CaFeSn (Imm2)

The starting structure is that of CaCuSn (Imm2), with Cu replaced by Fe.

VASP relaxed the atoms and the lattice in PBE, with PBE PAW potentials (Ca_pv, Fe_pv, Sn_d), a 520 eV cutoff, Gaussian smearing of 0.1 eV and 6×6×6 k-points along the computed cell's own vectors. The spins are collinear and spin–orbit coupling is left out, so no moment has an orbital part. An atom's moment is the part within a sphere round it, so the atoms' moments needn't add up to the cell's. In a test, such moments on V to Ni lay typically 0.2 to 0.4 μB from measured ordered moments. In a test, a search of spin orders like the one below ended with antiparallel spins for three in four known antiferromagnets, and with parallel ones for seven in eight ferromagnets.

Computing times, on virtual CPUs of a shared server
Method | k-points | Work | Runs | Total CPU time
PBE (VASP) | 6×6×6 | 1 cell of 18 atoms, relaxed | 10 | 31 h
A total includes any relaxation, mostly from another method's geometry, and further runs for band edges, spin states, other properties or references, whose cells and meshes can differ.

The PBE formation energy is against the pure elements, each relaxed by the same method, and has no fitted corrections. In a test on known compounds, such values lay typically 0.05 eV per atom from measured enthalpies, and over 0.18 in one case of ten. It doesn't show whether the crystal is stable against other compounds.

The crystal is orthorhombic, Imm2 (No. 44), with a = 4.654 Å, b = 22.387 Å, c = 7.831 Å. These and the sites are of the conventional cell, and the computed one has 18 atoms.

Element | Site | Position | Spin moment in PBE (μB)
Ca | 4d | 0, 0.3361, 0.9104 | −0.03
Ca | 4d | 0, 0.1695, 0.0102 | −0.01
Ca | 2a | 0, 0, 0.9131 | 0.04
Ca | 2b | 0, 1/2, 0.0210 | −0.02
Fe | 4d | 0, 0.2768, 0.2860 | 2.56
Fe | 4d | 0, 0.4491, 0.6313 | −2.48
Fe | 4d | 0, 0.1099, 0.6326 | 2.59
Sn | 4d | 0, 0.0681, 0.3056 | 0.00
Sn | 4d | 0, 0.3997, 0.3106 | −0.02
Sn | 4d | 0, 0.2335, 0.6142 | −0.05

Net spin moment of the 18-atom cell: PBE gives 5.37 μB
Formation energy: PBE gives −0.145 eV/atom
Volume: PBE gives 22.67 Å³ per atom

In PBE the state given has antiparallel spins that don't cancel, and no gap or one of under 0.1 eV. Its spins started with sizes of 3 μB on Fe. The crystal was first relaxed from a start with parallel spins, and two other patterns of signs were then tried at that geometry. The lower lay 11 meV per atom of Fe below the first state, so it was relaxed in its turn and is the one given. The first had parallel spins, with a net moment of 14.71 μB for this cell. An order that wasn't tried may lie lower. The relaxation kept the symmetry of the atoms and their starting spins. Any distortions of under 0.02 Å were then averaged out.